NbSnSe3S (Pm)

NbSnSe3S was derived from NbSnS4 (P2/m; itself made from SnS2 by substitution) by replacing 75% of the S by Se in an ordered pattern.

The geometry is from PBE+D3(BJ) (VASP, 450 eV cutoff) under symmetry constraints.

Computing times, on virtual CPUs of a shared server
Method | k-points | One run
PBE+D3(BJ) (VASP) | 6×10×6 | 4.4 min on 1 CPU
One run is the wall time to compute the 6-atom cell from scratch, at fixed geometry with those k-points, plus any analysis of its bands, orbitals and charges, which differs between methods.

The density of states is a broadened average over interpolated bands, and can be 20% or more from the value at the Fermi level itself. The formation energy's elemental references include the S8 molecule.

The crystal is monoclinic (Pm). Its primitive cell in POSCAR format:
NbSnSe3S
1.0
5.8304 0 -0.0446
0 3.6092 0
-0.0442 0 6.7137
Se S Nb Sn
3 1 1 1
Direct
0.7299 0 0.6794
0.2554 0.5 0.859
0.2705 0 0.2976
0.7543 0.5 0.1604
0.9593 0 0.9984
0.0308 0.5 0.5052

Method | Formation energy (eV/atom) | Volume per atom (Å³) | Density of states within 0.4 eV of E_F (states/eV per atom)
PBE+D3(BJ) | −0.593 | 23.55 | 0.37

It has no band gap in PBE+D3(BJ), and the states at the Fermi level are mainly Nb d and Se p.

Its PBE+D3(BJ) energy of mixing from NbSnS4 and NbSnSe4 in the P2/m structure is −5 meV/atom.